Relaxed structures: NaInS2

Films of NaInS2 with (11-20) faces were cut to different thicknesses. Each has the bulk's composition, and bare surfaces. The in-plane lattice was held at the bulk's, and all atoms relaxed.

The (11-20) surface of NaInS2 (R-3m), 3.8 Å film, relaxed in PBEsol (VASP):
8
Lattice="6.9838 -0.0005 0 -2.067 6.2484 0 0 0 14.8998" pbc="T T F"
S 0.905 1.931 6.31
S 4.012 4.317 6.31
Na 3.492 0 6.636
In -1.034 3.124 7.341
In 0 0 7.559
Na 2.458 3.124 8.263
S 5.045 1.193 8.59
S -0.128 5.055 8.59

The (11-20) surface of NaInS2 (R-3m), 5.7 Å film, relaxed in PBEsol (VASP):
12
Lattice="6.9838 -0.0005 0 -2.067 6.2484 0 0 0 16.7995" pbc="T T F"
Na 3.492 0 6.371
S 0.811 1.632 6.434
S 4.106 4.616 6.434
In -1.034 3.124 6.802
In 0 0 8.4
S 4.751 1.412 8.4
Na 2.458 3.124 8.4
S 0.166 4.836 8.4
In -1.034 3.124 9.998
Na 3.492 0 10.429
S 0.811 1.632 10.365
S 4.106 4.616 10.365

The (11-20) surface of NaInS2 (R-3m), 7.6 Å film, relaxed in PBEsol (VASP):
16
Lattice="6.9838 -0.0005 0 -2.067 6.2484 0 0 0 18.6993" pbc="T T F"
S 0.859 1.88 6.144
S 4.057 4.368 6.144
Na 3.492 0 6.345
In -1.034 3.124 7.124
In 0 0 7.526
Na 2.458 3.124 8.142
S 4.953 1.208 8.367
S -0.036 5.04 8.367
S 0.997 1.916 10.332
S 3.92 4.332 10.332
Na 3.492 0 10.557
In -1.034 3.124 11.173
In 0 0 11.575
Na 2.458 3.124 12.355
S 5.091 1.244 12.555
S -0.174 5.004 12.555
